Relaxed structures: WRhPt14

One point defect at a time was put into WRhPt14: Pt vacancy (site 1 of 5); Pt vacancy (site 2 of 5); W-on-Pt antisite (site 2 of 5). The perfect cell has 32 atoms. Its lattice was held, and the atoms relaxed.

A neutral Pt vacancy (site 1 of 5) in WRhPt14 (P4/mmm), 32-atom cell, relaxed in r2SCAN:
{"group": "I4/mmm", "cell": {"a": 7.888, "c": 15.62}, "sites": [["Pt", "2b", 0, 0, 0.5], ["Pt", "4c", 0, 0.5, 0], ["Pt", "8f", 0.25, 0.25, 0.25], ["Pt", "8h", 0.2457, 0.2457, 0], ["Pt", "16n", 0, 0.2429, 0.1262], ["Pt", "16n", 0, 0.2496, 0.3722], ["Rh", "4d", 0, 0.5, 0.25], ["W", "4e", 0, 0, 0.2486]]}

A neutral Pt vacancy (site 1 of 5) in WRhPt14 (P4/mmm), 32-atom cell, relaxed in PBEsol:
{"group": "I4/mmm", "cell": {"a": 7.842, "c": 15.549}, "sites": [["Pt", "2b", 0, 0, 0.5], ["Pt", "4c", 0, 0.5, 0], ["Pt", "8f", 0.25, 0.25, 0.25], ["Pt", "8h", 0.2459, 0.2459, 0], ["Pt", "16n", 0, 0.2433, 0.1259], ["Pt", "16n", 0, 0.2499, 0.3726], ["Rh", "4d", 0, 0.5, 0.25], ["W", "4e", 0, 0, 0.2489]]}

A neutral Pt vacancy (site 2 of 5) in WRhPt14 (P4/mmm), 32-atom cell, relaxed in r2SCAN:
{"group": "I4/mmm", "cell": {"a": 7.888, "c": 15.62}, "sites": [["Pt", "2a", 0, 0, 0], ["Pt", "4c", 0, 0.5, 0], ["Pt", "8f", 0.25, 0.25, 0.25], ["Pt", "8h", 0.249, 0.249, 0], ["Pt", "16n", 0, 0.2461, 0.3749], ["Pt", "16n", 0, 0.2557, 0.1292], ["Rh", "4e", 0, 0, 0.2508], ["W", "4d", 0, 0.5, 0.25]]}

A neutral Pt vacancy (site 2 of 5) in WRhPt14 (P4/mmm), 32-atom cell, relaxed in PBEsol:
{"group": "I4/mmm", "cell": {"a": 7.842, "c": 15.549}, "sites": [["Pt", "2a", 0, 0, 0], ["Pt", "4c", 0, 0.5, 0], ["Pt", "8f", 0.25, 0.25, 0.25], ["Pt", "8h", 0.2499, 0.2499, 0], ["Pt", "16n", 0, 0.2464, 0.3749], ["Pt", "16n", 0, 0.2548, 0.1286], ["Rh", "4e", 0, 0, 0.2506], ["W", "4d", 0, 0.5, 0.25]]}

A neutral W-on-Pt antisite (site 2 of 5) in WRhPt14 (P4/mmm), 32-atom cell, relaxed in r2SCAN:
{"group": "I4/mmm", "cell": {"a": 7.888, "c": 15.62}, "sites": [["Pt", "2a", 0, 0, 0], ["Pt", "4c", 0, 0.5, 0], ["Pt", "8f", 0.25, 0.25, 0.25], ["Pt", "8h", 0.2448, 0.2448, 0.5], ["Pt", "16n", 0, 0.245, 0.3733], ["Pt", "16n", 0, 0.2565, 0.1281], ["Rh", "4e", 0, 0, 0.2466], ["W", "2b", 0, 0, 0.5], ["W", "4d", 0, 0.5, 0.25]]}

A neutral W-on-Pt antisite (site 2 of 5) in WRhPt14 (P4/mmm), 32-atom cell, relaxed in PBEsol:
{"group": "I4/mmm", "cell": {"a": 7.842, "c": 15.549}, "sites": [["Pt", "2a", 0, 0, 0], ["Pt", "4c", 0, 0.5, 0], ["Pt", "8f", 0.25, 0.25, 0.25], ["Pt", "8h", 0.2454, 0.2454, 0.5], ["Pt", "16n", 0, 0.2457, 0.3735], ["Pt", "16n", 0, 0.2554, 0.1278], ["Rh", "4e", 0, 0, 0.2473], ["W", "2b", 0, 0, 0.5], ["W", "4d", 0, 0.5, 0.25]]}
